Relaxed structures: GeSi5

Biaxial strain was applied to GeSi5 in the (0001) plane. Positive strain is tensile. Indices refer to the conventional cell of the ordered crystal (P3m1). On the cubic axes of the simpler crystal in which Si and Ge aren't told apart, (0001) is of the type {111}. The atoms and the rest of the lattice relaxed, so that the only stress is the imposed one.

GeSi5 (P3m1), +0.75% biaxial strain in the (0001) plane, relaxed in PBEsol (VASP):
{"group": "P3m1", "cell": {"a": 3.897, "c": 9.438}, "sites": [["Ge", "1a", 0, 0, 0.1661], ["Si", "1a", 0, 0, 0.4206], ["Si", "1b", "1/3", "2/3", 0.501], ["Si", "1b", "1/3", "2/3", 0.7507], ["Si", "1c", "2/3", "1/3", 0.0803], ["Si", "1c", "2/3", "1/3", 0.8314]]}

GeSi5 (P3m1), +1.5% biaxial strain in the (0001) plane, relaxed in PBEsol (VASP):
{"group": "P3m1", "cell": {"a": 3.926, "c": 9.408}, "sites": [["Ge", "1a", 0, 0, 0.1656], ["Si", "1a", 0, 0, 0.4211], ["Si", "1b", "1/3", "2/3", 0.5006], ["Si", "1b", "1/3", "2/3", 0.7511], ["Si", "1c", "2/3", "1/3", 0.0807], ["Si", "1c", "2/3", "1/3", 0.831]]}

GeSi5 (P3m1), +2.25% biaxial strain in the (0001) plane, relaxed in PBEsol (VASP):
{"group": "P3m1", "cell": {"a": 3.955, "c": 9.381}, "sites": [["Ge", "1a", 0, 0, 0.1651], ["Si", "1a", 0, 0, 0.4215], ["Si", "1b", "1/3", "2/3", 0.5002], ["Si", "1b", "1/3", "2/3", 0.7516], ["Si", "1c", "2/3", "1/3", 0.0811], ["Si", "1c", "2/3", "1/3", 0.8305]]}

GeSi5 (P3m1), +2.25% biaxial strain in the (0001) plane, other dimensions held, relaxed in PBEsol (VASP):
{"group": "P3m1", "cell": {"a": 3.955, "c": 9.468}, "sites": [["Ge", "1a", 0, 0, 0.1655], ["Si", "1a", 0, 0, 0.4211], ["Si", "1b", "1/3", "2/3", 0.5006], ["Si", "1b", "1/3", "2/3", 0.7511], ["Si", "1c", "2/3", "1/3", 0.0807], ["Si", "1c", "2/3", "1/3", 0.831]]}
